Computed properties of Ba3CdO4 (Amm2)

This crystal was built from PbO (Pbcm) by replacing 75% of the Pb by Ba in an ordered pattern, then replacing Pb by Cd.

How was it computed?
The geometry is from HSE06 (VASP, 520 eV cutoff) under symmetry constraints. Values from r2SCAN (VASP) follow a separate relaxation.

Computing times, on virtual CPUs of a shared Intel Xeon server
Method | k-points | One run
HSE06 (VASP) | 3×3×3 | 4.2 min on 8 CPUs
r2SCAN (VASP) | 5×5×5 | 4.1 min on 1 CPU
Hartree-Fock (VASP) | 3×3×3 | 7.5 min on 6 CPUs
One run is the wall time to compute the 8-atom cell from scratch, at fixed geometry with those k-points, plus any analysis of its bands, orbitals and charges, which differs between methods. Semilocal runs correct the energies, forces and stresses of HSE06 (VASP) for a coarse k-mesh, and a single run's time leaves them out.

A machine-learned potential finds that this structure, once disturbed, distorts and gains at least 22 meV per atom. Optical values are for the mean permittivity over polarisations, from direct transitions, broadened by 0.1 eV or more, and lack excitons, local fields and phonons. They have a k-mesh of their own (8×8×8), which can leave them a few per cent off. For HSE06 they come from its own bands, often on a coarser mesh. The onset of absorption is not the band gap. In tests on known crystals, it was typically 23% too low in PBEsol and 8% too low in r2SCAN, but 9% too high with the hybrid HSE06. The HSE06 k-mesh is coarse, which can put its gap about 0.1 eV off.

Where are the atoms?
The crystal is orthorhombic (Amm2). Its primitive cell in JSON:
{"lattice_angstrom": [[5.5333, 0.014, 0.0], [0.011, 5.5333, 0.0], [0.0, 0.0, 5.243]], "species": ["O", "O", "O", "O", "Cd", "Ba", "Ba", "Ba"], "fractional": [[0.27, 0.936, 0.25], [0.7463, 0.0037, 0.75], [0.2507, 0.4993, 0.75], [0.814, 0.48, 0.25], [0.1965, 0.5535, 0.25], [0.7355, 0.5081, 0.75], [0.2419, 0.0145, 0.75], [0.7452, 0.0048, 0.25]]}

What does the calculation predict?
Property | Method and value
Band gap (eV) | HSE06 gives 1.56, r2SCAN gives 0.58
Formation energy (eV/atom) | HSE06 gives −2.157, r2SCAN gives −2.344
Volume per atom (Å³) | HSE06 gives 20.07, r2SCAN gives 20.10
Onset of strong absorption (10 per μm), in eV | HSE06 gives 3.55, r2SCAN gives 2.68

In HSE06 the gap is direct; the valence edge is mainly O p. Hartree-Fock typically makes a semiconductor's gap 5.9 eV too wide. Hartree-Fock in the program VASP disagrees on the band gap, giving 9.05 eV. PBEsol in the program VASP disagrees on the band gap, giving 0.12 eV.

What is known of its stability?
At 0 K, PBEsol in the program VASP finds it unstable, with imaginary vibration at the zone centre (down to 162i cm⁻¹).